AgCu2Al (P-6m2)

The starting structure is that of Al (P6_3/mmc), with 1/2 of the Al replaced by Cu and 1/4 of the Al replaced by Ag in one ordered arrangement.

We optimised the atoms and lattice with plane-wave PBE in VASP, keeping the symmetry. For comparison we relaxed it with the machine-learned potential PET-OMat-S and PBEsol (GPAW).

Computing times, on virtual CPUs of a shared server
Method | k-points | One run
PBE (VASP) | 15×15×4 | not given
PBEsol (GPAW) | 15×15×4 | 1.9 min on 2 CPUs
r2SCAN (Quantum ESPRESSO) | 15×15×4 | not given
PET-OMat-S | n/a | under 1 s on 1 CPU
One run is the wall time to compute the 4-atom cell from scratch, at fixed geometry with those k-points, plus any analysis of its bands, orbitals and charges, which differs between methods.

The density of states is a broadened average over interpolated bands, and can be 20% or more from the value at the Fermi level itself. The orbitals' densities at the program's own Fermi level add up to more than the PBE density of states. Two such values in three are over 10% too low, and some by half. The Fermi velocity is from interpolated bands, which at times puts it 10 to 20% too low.

Hexagonal, P-6m2 (No. 187), with a = 2.808 Å, c = 8.435 Å
Al 1e (2/3, 1/3, 0)
Cu 2g (0, 0, 0.234)
Ag 1f (2/3, 1/3, 1/2)

Property | PBE | PET-OMat-S | PBEsol
Formation energy (eV/atom) | −0.035 | −0.034 | n/a
Volume per atom (Å³) | 14.40 | 14.24 | 13.73
Bulk modulus (GPa) | n/a | 109 | n/a
Density of states at E_F (states/eV per atom) | 0.21 | n/a | 0.21
Mean Fermi velocity (10⁵ m/s) | 9.6 | n/a | 9.4

It has no band gap in PBE.

At 0 K, PET-OMat-S finds no imaginary vibration in a supercell of 64 atoms.